Relaxed structures: TiSnPtSe6

Sheets with different numbers of (001) layers were taken from layered TiSnPtSe6, stacked as in the bulk. Indices refer to the conventional cell of the ordered crystal (Cm). Each sheet stands free in vacuum, and its atoms and in-plane lattice relaxed.

A sheet of TiSnPtSe6 (Cm), 1 layer, relaxed in PBE+D3(BJ):
9
Lattice="9.4264 -0.0027 0 -0.7243 3.6263 0 0 0 16.267" pbc="T T F"
Se 8.122 1.622 6.535
Se 1.914 0.382 6.591
Se 4.923 2.869 6.81
Ti 8.402 3.564 8.134
Pt 6.226 1.244 8.231
Sn 2.598 2.404 8.183
Se 4.215 0.842 9.718
Se 0.449 1.975 9.658
Se 6.662 3.216 9.803

A sheet of TiSnPtSe6 (Cm), 2 layers, relaxed in PBE+D3(BJ):
18
Lattice="9.4468 -0.0043 0 -0.7265 3.6373 0 0 0 22.0314" pbc="T T F"
Se 8.129 1.624 6.475
Se 1.944 0.388 6.615
Se 4.912 2.872 6.802
Ti 8.41 3.571 8.072
Pt 6.25 1.248 8.192
Sn 2.621 2.415 8.208
Se 0.424 1.976 9.6
Se 4.264 0.852 9.747
Se 6.682 3.226 9.744
Se 8.067 1.611 12.3
Se 1.864 0.372 12.402
Se 4.85 2.86 12.617
Ti 8.349 3.559 13.893
Pt 6.172 1.233 14.015
Sn 2.543 2.399 13.999
Se 0.364 1.964 15.426
Se 4.173 0.833 15.52
Se 6.63 3.216 15.577

A sheet of TiSnPtSe6 (Cm), 3 layers, relaxed in PBE+D3(BJ):
27
Lattice="9.4593 -0.0031 0 -0.727 3.6399 0 0 0 27.7959" pbc="T T F"
Se 8.126 1.623 6.482
Se 1.923 0.384 6.616
Se 4.903 2.872 6.798
Ti 8.402 3.571 8.08
Pt 6.239 1.246 8.189
Sn 2.609 2.414 8.202
Se 0.413 1.975 9.603
Se 4.249 0.849 9.74
Se 6.665 3.224 9.743
Se 8.078 1.613 12.248
Se 1.893 0.378 12.418
Se 4.843 2.86 12.612
Ti 8.359 3.562 13.844
Pt 6.196 1.238 13.984
Sn 2.568 2.405 14.016
Se 0.353 1.963 15.37
Se 6.649 3.221 15.525
Se 4.215 0.842 15.553
Se 8.032 1.604 18.073
Se 1.815 0.363 18.158
Se 4.812 2.854 18.377
Ti 8.311 3.553 19.664
Pt 6.131 1.225 19.778
Sn 2.499 2.392 19.752
Se 0.324 1.957 21.186
Se 4.126 0.824 21.275
Se 6.587 3.208 21.342
